Relaxed structures: Ru3Ge7

One point defect at a time was put into Ru3Ge7: Ge vacancy (4-fold site); Ge vacancy (7-fold site); Ru vacancy. The perfect cell has 40 atoms. Its lattice was held, and the atoms relaxed.

Ru3Ge7 (Im-3m), relaxed in r2SCAN:
{"group": "Im-3m", "cell": {"a": 8.677}, "sites": [["Ge", "12d", 0, 0.25, 0.5], ["Ge", "16f", 0.1609, 0.1609, 0.1609], ["Ru", "12e", 0, 0, 0.3421]]}

Ru3Ge7 (Im-3m), relaxed in PBEsol:
{"group": "Im-3m", "cell": {"a": 8.636}, "sites": [["Ge", "12d", 0, 0.25, 0.5], ["Ge", "16f", 0.1615, 0.1615, 0.1615], ["Ru", "12e", 0, 0, 0.3423]]}

A neutral Ge vacancy (4-fold site) in Ru3Ge7 (Im-3m), 40-atom cell, relaxed in r2SCAN:
{"group": "P-4m2", "cell": {"a": 8.677, "c": 8.677}, "sites": [["Ge", "1a", 0, 0, 0], ["Ge", "1c", 0.5, 0.5, 0.5], ["Ge", "1d", 0, 0, 0.5], ["Ge", "4j", 0, 0.2507, 0.7533], ["Ge", "4k", 0.2547, 0.5, 0.7628], ["Ge", "8l", 0.1599, 0.3378, 0.4177], ["Ge", "8l", 0.1647, 0.3409, 0.0966], ["Ru", "2g", 0, 0.5, 0.6015], ["Ru", "2g", 0, 0.5, 0.9165], ["Ru", "4j", 0, 0.1584, 0.2494], ["Ru", "4k", 0.3449, 0.5, 0.2594]]}

A neutral Ge vacancy (4-fold site) in Ru3Ge7 (Im-3m), 40-atom cell, relaxed in PBEsol:
{"group": "P-4m2", "cell": {"a": 8.636, "c": 8.636}, "sites": [["Ge", "1a", 0, 0, 0], ["Ge", "1c", 0.5, 0.5, 0.5], ["Ge", "1d", 0, 0, 0.5], ["Ge", "4j", 0, 0.2507, 0.753], ["Ge", "4k", 0.2538, 0.5, 0.7611], ["Ge", "8l", 0.1606, 0.3373, 0.4173], ["Ge", "8l", 0.1652, 0.34, 0.0948], ["Ru", "2g", 0, 0.5, 0.6003], ["Ru", "2g", 0, 0.5, 0.9152], ["Ru", "4j", 0, 0.1582, 0.2494], ["Ru", "4k", 0.3451, 0.5, 0.258]]}

A neutral Ge vacancy (7-fold site) in Ru3Ge7 (Im-3m), 40-atom cell, relaxed in r2SCAN:
{"group": "R3m", "cell": {"a": 12.271, "c": 15.029}, "sites": [["Ge", "3a", 0, 0, 0.3605], ["Ge", "3a", 0, 0, 0.6636], ["Ge", "3a", 0, 0, 0.8359], ["Ge", "9b", 0.1075, 0.2151, 0.5576], ["Ge", "9b", 0.1097, 0.2194, 0.0493], ["Ge", "9b", 0.2143, 0.1072, 0.9409], ["Ge", "9b", 0.2195, 0.1097, 0.4512], ["Ge", "18c", 0.0006, 0.2419, 0.2483], ["Ge", "18c", 0.0043, 0.2569, 0.7491], ["Ru", "9b", 0.0988, 0.5494, 0.549], ["Ru", "9b", 0.1085, 0.5542, 0.0552], ["Ru", "9b", 0.213, 0.1065, 0.1108], ["Ru", "9b", 0.2177, 0.4354, 0.2837]]}

A neutral Ge vacancy (7-fold site) in Ru3Ge7 (Im-3m), 40-atom cell, relaxed in PBEsol:
{"group": "R3m", "cell": {"a": 12.212, "c": 14.957}, "sites": [["Ge", "3a", 0, 0, 0.3559], ["Ge", "3a", 0, 0, 0.6641], ["Ge", "3a", 0, 0, 0.8359], ["Ge", "9b", 0.1078, 0.2157, 0.5573], ["Ge", "9b", 0.1102, 0.2204, 0.05], ["Ge", "9b", 0.215, 0.1075, 0.9415], ["Ge", "9b", 0.2188, 0.1094, 0.4507], ["Ge", "18c", 0.001, 0.2435, 0.2486], ["Ge", "18c", 0.0041, 0.2568, 0.7491], ["Ru", "9b", 0.0987, 0.5493, 0.5492], ["Ru", "9b", 0.1078, 0.5539, 0.0549], ["Ru", "9b", 0.2125, 0.1063, 0.1116], ["Ru", "9b", 0.2179, 0.4357, 0.2836]]}

A neutral Ru vacancy in Ru3Ge7 (Im-3m), 40-atom cell, relaxed in r2SCAN:
{"group": "P4mm", "cell": {"a": 8.677, "c": 8.677}, "sites": [["Ge", "2c", 0, 0.5, 0.2483], ["Ge", "2c", 0, 0.5, 0.7512], ["Ge", "4d", 0.1625, 0.1625, 0.8306], ["Ge", "4d", 0.1628, 0.1628, 0.1573], ["Ge", "4d", 0.3372, 0.3372, 0.3418], ["Ge", "4d", 0.3389, 0.3389, 0.6634], ["Ge", "4e", 0, 0.2599, 0.5132], ["Ge", "4f", 0.25, 0.5, 0.001], ["Ru", "1a", 0, 0, 0.6296], ["Ru", "1b", 0.5, 0.5, 0.1628], ["Ru", "1b", 0.5, 0.5, 0.8446], ["Ru", "4e", 0, 0.3407, 0.9971], ["Ru", "4f", 0.1586, 0.5, 0.501]]}

A neutral Ru vacancy in Ru3Ge7 (Im-3m), 40-atom cell, relaxed in PBEsol:
{"group": "P4mm", "cell": {"a": 8.636, "c": 8.636}, "sites": [["Ge", "2c", 0, 0.5, 0.2487], ["Ge", "2c", 0, 0.5, 0.751], ["Ge", "4d", 0.1623, 0.1623, 0.8311], ["Ge", "4d", 0.1625, 0.1625, 0.1612], ["Ge", "4d", 0.3373, 0.3373, 0.3413], ["Ge", "4d", 0.3382, 0.3382, 0.6639], ["Ge", "4e", 0, 0.2563, 0.5073], ["Ge", "4f", 0.2498, 0.5, 0.0005], ["Ru", "1a", 0, 0, 0.6332], ["Ru", "1b", 0.5, 0.5, 0.1617], ["Ru", "1b", 0.5, 0.5, 0.8443], ["Ru", "4e", 0, 0.3406, 0.9983], ["Ru", "4f", 0.1581, 0.5, 0.5011]]}
